Sc4BiTe3 (Pmmm)

This crystal was modelled from Sc4BiSe3 (Pmmm) by replacing Se by Te.

We optimised the atoms and lattice with plane-wave r2SCAN in VASP, keeping the symmetry. We then ran the hybrid HSE06 (VASP) on the result. For comparison we relaxed it with PBEsol (VASP) and the machine-learned potential MACE-MPA-0.

Computing times, on virtual CPUs of a shared AMD EPYC server
Method | k-points | One run
r2SCAN (VASP) | 10×7×5 | not given
r2SCAN (GPAW) | 10×7×5 | 7.4 min on 8 CPUs
PBEsol (VASP) | 10×7×5 | not given
HSE06 (VASP) | 8×6×4 | not given
MACE-MPA-0 | n/a | under 1 s on 1 CPU
One run is the wall time to compute the 8-atom cell from scratch, at fixed geometry with those k-points, plus any analysis of its bands, orbitals and charges, which differs between methods. HSE06 (VASP) takes its exact exchange from every second k-point along each axis.

HSE06 tends to make a metal's bands too wide and its moments too large, so a GGA is often nearer to measurement. The density of states is a broadened average over interpolated bands, and can be 20% or more from the value at the Fermi level itself.

The crystal is orthorhombic (Pmmm). Its primitive cell in fractional coordinates:
a, b, c = 4.187, 5.928, 8.376 Å; α, β, γ = 90°, 90°, 90°
Sc 0 0.5 0
Sc 0 0.5 0.5
Sc 0.5 0 0.2498
Sc 0.5 0 0.7502
Te 0 0 0.5
Te 0.5 0.5 0.2508
Te 0.5 0.5 0.7492
Bi 0 0 0

Method | Formation energy (eV/atom) | Volume per atom (Å³) | Bulk modulus (GPa) | Density of states at E_F (states/eV per atom)
r2SCAN | −1.180 | 25.99 | n/a | 0.68
HSE06 | n/a | n/a | n/a | 0.49
PBEsol | −1.057 | 24.92 | n/a | 0.65
MACE-MPA-0 | −1.019 | 26.08 | 58 | n/a

It has no band gap in r2SCAN, and the states at the Fermi level are mainly Sc d. It has none in HSE06 either.

At 0 K, MACE-MPA-0 finds a vibration that is very soft or unstable.